Relaxed structures: GeSnSe4

Biaxial strain was applied to a sheet of GeSnSe4 in its plane. Positive strain is tensile. Only the atoms relaxed in the strained cells.

A sheet of GeSnSe4, +0.8% biaxial strain in its plane, relaxed in PBE (VASP):
6
Lattice="3.7868 0 0 0 6.5606 0 0 0 16.1126" pbc="T T F"
Se 1.893 1.192 6.495
Se 0 4.29 6.527
Sn 0 0 8.056
Ge 1.893 3.28 8.056
Se 0 2.271 9.585
Se 1.893 5.368 9.618

A sheet of GeSnSe4, +1.6% biaxial strain in its plane, relaxed in PBE (VASP):
6
Lattice="3.8169 0 0 0 6.6127 0 0 0 16.1126" pbc="T T F"
Se 1.908 1.202 6.505
Se 0 4.324 6.534
Sn 0 0 8.056
Ge 1.908 3.306 8.056
Se 0 2.289 9.578
Se 1.908 5.411 9.608

A sheet of GeSnSe4, +3.2% biaxial strain in its plane, relaxed in PBE (VASP):
6
Lattice="3.877 0 0 0 6.7168 0 0 0 16.1126" pbc="T T F"
Se 1.938 1.221 6.525
Se 0 4.393 6.549
Sn 0 0 8.056
Ge 1.938 3.358 8.056
Se 0 2.324 9.563
Se 1.938 5.496 9.588
